Relaxed structures: SrPdZnAs2

In SrPdZnAs2, every Pd atom was replaced by Li, Cu, Pt or Au. Each began in the structure of SrPdZnAs2, and the atoms and the lattice relaxed within its symmetry.

SrPdZnAs2 (I-4m2), unstable to distortion according to a learned potential, relaxed in PBEsol (GPAW):
{"group": "I-4m2", "cell": {"a": 4.13, "c": 11.705}, "sites": [["As", "4e", 0, 0, 0.3786], ["Pd", "2c", 0, 0.5, 0.25], ["Sr", "2a", 0, 0, 0], ["Zn", "2d", 0, 0.5, 0.75]]}

SrLiZnAs2 (I-4m2), unstable to distortion according to a learned potential, relaxed in PBEsol (GPAW):
{"group": "I-4m2", "cell": {"a": 4.173, "c": 11.613}, "sites": [["As", "4e", 0, 0, 0.3764], ["Li", "2c", 0, 0.5, 0.25], ["Sr", "2a", 0, 0, 0], ["Zn", "2d", 0, 0.5, 0.75]]}

SrCuZnAs2 (I-4m2), relaxed in PBEsol (GPAW):
{"group": "I-4m2", "cell": {"a": 4.006, "c": 12.324}, "sites": [["As", "4e", 0, 0, 0.3714], ["Cu", "2c", 0, 0.5, 0.25], ["Sr", "2a", 0, 0, 0], ["Zn", "2d", 0, 0.5, 0.75]]}

SrPtZnAs2 (I-4m2), unstable to distortion according to a learned potential, relaxed in PBEsol (GPAW):
{"group": "I-4m2", "cell": {"a": 4.098, "c": 11.925}, "sites": [["As", "4e", 0, 0, 0.3786], ["Pt", "2c", 0, 0.5, 0.25], ["Sr", "2a", 0, 0, 0], ["Zn", "2d", 0, 0.5, 0.75]]}

SrAuZnAs2 (I-4m2), unstable to distortion according to a learned potential, relaxed in PBEsol (GPAW):
{"group": "I-4m2", "cell": {"a": 4.122, "c": 12.416}, "sites": [["As", "4e", 0, 0, 0.3826], ["Au", "2c", 0, 0.5, 0.25], ["Sr", "2a", 0, 0, 0], ["Zn", "2d", 0, 0.5, 0.75]]}

SrLiZnAs2 (I-4m2), held on the lattice of SrPdZnAs2, relaxed in r2SCAN (VASP):
{"group": "I-4m2", "cell": {"a": 4.16, "c": 11.916}, "sites": [["As", "4e", 0, 0, 0.3731], ["Li", "2c", 0, 0.5, 0.25], ["Sr", "2a", 0, 0, 0], ["Zn", "2d", 0, 0.5, 0.75]]}

SrLiZnAs2 (I-4m2), held on the lattice of SrPdZnAs2, relaxed in PBEsol (GPAW):
{"group": "I-4m2", "cell": {"a": 4.13, "c": 11.708}, "sites": [["As", "4e", 0, 0, 0.3765], ["Li", "2c", 0, 0.5, 0.25], ["Sr", "2a", 0, 0, 0], ["Zn", "2d", 0, 0.5, 0.75]]}
